Relaxed structures: La3In2Ga

Biaxial strain was applied to La3In2Ga in the (11-20) plane. Positive strain is tensile. Indices refer to the conventional cell of the ordered crystal (P-3m1). On the cubic axes of the simpler crystal in which Ga and In aren't told apart, (11-20) is of the type {110}. The atoms and the rest of the lattice relaxed, so that the only stress is the imposed one.

La3In2Ga (P-3m1), relaxed in r2SCAN+rVV10:
{"group": "P-3m1", "cell": {"a": 5.474, "c": 6.733}, "sites": [["Ga", "1b", 0, 0, 0.5], ["In", "2d", "1/3", "2/3", 0.8461], ["La", "1a", 0, 0, 0], ["La", "2d", "1/3", "2/3", 0.3503]]}

La3In2Ga (P-3m1), relaxed in HSE06:
{"group": "P-3m1", "cell": {"a": 5.503, "c": 6.772}, "sites": [["Ga", "1b", 0, 0, 0.5], ["In", "2d", "1/3", "2/3", 0.8431], ["La", "1a", 0, 0, 0], ["La", "2d", "1/3", "2/3", 0.3473]]}

La3In2Ga (P-3m1), -0.8% biaxial strain in the (11-20) plane, relaxed in r2SCAN:
{"group": "C2/m", "cell": {"a": 9.457, "b": 5.532, "c": 6.716, "beta": 90.0}, "sites": [["Ga", "2c", 0, 0, 0.5], ["In", "4i", 0.1659, 0.5, 0.1542], ["La", "2a", 0, 0, 0], ["La", "4i", 0.1673, 0.5, 0.65]]}

La3In2Ga (P-3m1), -0.8% biaxial strain in the (11-20) plane, relaxed in PBEsol:
{"group": "C2/m", "cell": {"a": 9.314, "b": 5.449, "c": 6.608, "beta": 90.0}, "sites": [["Ga", "2c", 0, 0, 0.5], ["In", "4i", 0.166, 0.5, 0.154], ["La", "2a", 0, 0, 0], ["La", "4i", 0.1672, 0.5, 0.65]]}

La3In2Ga (P-3m1), -0.8% biaxial strain in the (11-20) plane, relaxed in r2SCAN+rVV10:
{"group": "C2/m", "cell": {"a": 9.405, "b": 5.501, "c": 6.679, "beta": 90.0}, "sites": [["Ga", "2c", 0, 0, 0.5], ["In", "4i", 0.166, 0.5, 0.1537], ["La", "2a", 0, 0, 0], ["La", "4i", 0.1672, 0.5, 0.6495]]}

La3In2Ga (P-3m1), -0.8% biaxial strain in the (11-20) plane, relaxed in HSE06:
{"group": "C2/m", "cell": {"a": 9.455, "b": 5.53, "c": 6.717, "beta": 90.0}, "sites": [["Ga", "2c", 0, 0, 0.5], ["In", "4i", 0.166, 0.5, 0.1567], ["La", "2a", 0, 0, 0], ["La", "4i", 0.1672, 0.5, 0.6526]]}

La3In2Ga (P-3m1), +0.8% biaxial strain in the (11-20) plane, relaxed in r2SCAN:
{"group": "C2/m", "cell": {"a": 9.61, "b": 5.477, "c": 6.824, "beta": 90.0}, "sites": [["Ga", "2c", 0, 0, 0.5], ["In", "4i", 0.1674, 0.5, 0.1545], ["La", "2a", 0, 0, 0], ["La", "4i", 0.166, 0.5, 0.6501]]}

La3In2Ga (P-3m1), +0.8% biaxial strain in the (11-20) plane, relaxed in PBEsol:
{"group": "C2/m", "cell": {"a": 9.464, "b": 5.393, "c": 6.715, "beta": 90.0}, "sites": [["Ga", "2c", 0, 0, 0.5], ["In", "4i", 0.1674, 0.5, 0.1544], ["La", "2a", 0, 0, 0], ["La", "4i", 0.1661, 0.5, 0.6502]]}

La3In2Ga (P-3m1), +0.8% biaxial strain in the (11-20) plane, relaxed in r2SCAN+rVV10:
{"group": "C2/m", "cell": {"a": 9.557, "b": 5.447, "c": 6.787, "beta": 90.0}, "sites": [["Ga", "2c", 0, 0, 0.5], ["In", "4i", 0.1674, 0.5, 0.154], ["La", "2a", 0, 0, 0], ["La", "4i", 0.1661, 0.5, 0.6497]]}

La3In2Ga (P-3m1), +0.8% biaxial strain in the (11-20) plane, relaxed in HSE06:
{"group": "C2/m", "cell": {"a": 9.608, "b": 5.479, "c": 6.826, "beta": 90.0}, "sites": [["Ga", "2c", 0, 0, 0.5], ["In", "4i", 0.1673, 0.5, 0.157], ["La", "2a", 0, 0, 0], ["La", "4i", 0.1661, 0.5, 0.6527]]}

La3In2Ga (P-3m1), +1.6% biaxial strain in the (11-20) plane, relaxed in r2SCAN:
{"group": "C2/m", "cell": {"a": 9.686, "b": 5.45, "c": 6.878, "beta": 90.0}, "sites": [["Ga", "2c", 0, 0, 0.5], ["In", "4i", 0.1683, 0.5, 0.1544], ["La", "2a", 0, 0, 0], ["La", "4i", 0.1653, 0.5, 0.65]]}

La3In2Ga (P-3m1), +1.6% biaxial strain in the (11-20) plane, relaxed in PBEsol:
{"group": "C2/m", "cell": {"a": 9.539, "b": 5.366, "c": 6.768, "beta": 90.0}, "sites": [["Ga", "2c", 0, 0, 0.5], ["In", "4i", 0.1682, 0.5, 0.1544], ["La", "2a", 0, 0, 0], ["La", "4i", 0.1655, 0.5, 0.6502]]}

La3In2Ga (P-3m1), +1.6% biaxial strain in the (11-20) plane, relaxed in r2SCAN+rVV10:
{"group": "C2/m", "cell": {"a": 9.633, "b": 5.421, "c": 6.841, "beta": 90.0}, "sites": [["Ga", "2c", 0, 0, 0.5], ["In", "4i", 0.1682, 0.5, 0.154], ["La", "2a", 0, 0, 0], ["La", "4i", 0.1654, 0.5, 0.6496]]}

La3In2Ga (P-3m1), +1.6% biaxial strain in the (11-20) plane, relaxed in HSE06:
{"group": "C2/m", "cell": {"a": 9.684, "b": 5.456, "c": 6.88, "beta": 90.0}, "sites": [["Ga", "2c", 0, 0, 0.5], ["In", "4i", 0.168, 0.5, 0.157], ["La", "2a", 0, 0, 0], ["La", "4i", 0.1654, 0.5, 0.6526]]}

La3In2Ga (P-3m1), +1.6% biaxial strain in the (11-20) plane, other dimensions held, relaxed in r2SCAN:
{"group": "C2/m", "cell": {"a": 9.686, "b": 5.504, "c": 6.878, "beta": 90.0}, "sites": [["Ga", "2c", 0, 0, 0.5], ["In", "4i", 0.1676, 0.5, 0.155], ["La", "2a", 0, 0, 0], ["La", "4i", 0.1658, 0.5, 0.6506]]}

La3In2Ga (P-3m1), +1.6% biaxial strain in the (11-20) plane, other dimensions held, relaxed in PBEsol:
{"group": "C2/m", "cell": {"a": 9.539, "b": 5.421, "c": 6.768, "beta": 90.0}, "sites": [["Ga", "2c", 0, 0, 0.5], ["In", "4i", 0.1676, 0.5, 0.155], ["La", "2a", 0, 0, 0], ["La", "4i", 0.1659, 0.5, 0.6508]]}

La3In2Ga (P-3m1), +1.6% biaxial strain in the (11-20) plane, other dimensions held, relaxed in r2SCAN+rVV10:
{"group": "C2/m", "cell": {"a": 9.633, "b": 5.474, "c": 6.841, "beta": 90.0}, "sites": [["Ga", "2c", 0, 0, 0.5], ["In", "4i", 0.1676, 0.5, 0.1546], ["La", "2a", 0, 0, 0], ["La", "4i", 0.1659, 0.5, 0.6503]]}

La3In2Ga (P-3m1), +1.6% biaxial strain in the (11-20) plane, other dimensions held, relaxed in HSE06:
{"group": "C2/m", "cell": {"a": 9.684, "b": 5.503, "c": 6.88, "beta": 90.0}, "sites": [["Ga", "2c", 0, 0, 0.5], ["In", "4i", 0.1675, 0.5, 0.1574], ["La", "2a", 0, 0, 0], ["La", "4i", 0.1659, 0.5, 0.653]]}
